Computed properties of Cd2Hg2Se3Te (R3m)

Cd2Hg2Se3Te was derived from Cd2Zn2Se3Te (R3m; itself made from ZnSe by substitution) by replacing Zn by Hg.

How was it computed?
PBEsol: plane-wave DFT (VASP), gave the structure
PET-OMat-S: machine-learned potential, relaxed for itself

Computing times, on virtual CPUs of a shared AMD EPYC server
Method | k-points | One run
PBEsol (VASP) | 9×9×3 | 2.3 min on 2 CPUs
r2SCAN (VASP) | 9×9×3 | 4.3 min on 4 CPUs
OFR2 (VASP) | 9×9×3 | 2.6 min on 4 CPUs
PET-OMat-S | n/a | under 1 s on 1 CPU
One run is the wall time to compute the 8-atom cell from scratch, at fixed geometry with those k-points, plus any analysis of its bands, orbitals and charges, which differs between methods.

What does the calculation predict?
Property | Method and value
Formation energy (eV/atom) | PBEsol gives −0.352, PET-OMat-S gives −0.387
Volume per atom (Å³) | PBEsol gives 29.98, PET-OMat-S gives 31.84
Bulk modulus (GPa) | PET-OMat-S gives 40

It has no band gap in PBEsol.

What is known of its stability?
At 0 K, PET-OMat-S finds no imaginary vibration at the zone centre.

Where are the atoms?
{"space_group": "R3m (No. 160, hexagonal axes)", "abc_angstrom": [4.396, 4.396, 42.983], "angles": [90, 90, 120], "sites": [["Hg", "3a", 0, 0, 0.5041], ["Hg", "3a", 0, 0, 0.7463], ["Se", "3a", 0, 0, 0.3128], ["Se", "3a", 0, 0, 0.5657], ["Se", "3a", 0, 0, 0.0598], ["Cd", "3a", 0, 0, 0.9983], ["Cd", "3a", 0, 0, 0.2512], ["Te", "3a", 0, 0, 0.8117]]}

Cd has 4 Se at 2.64 to 2.66 Å.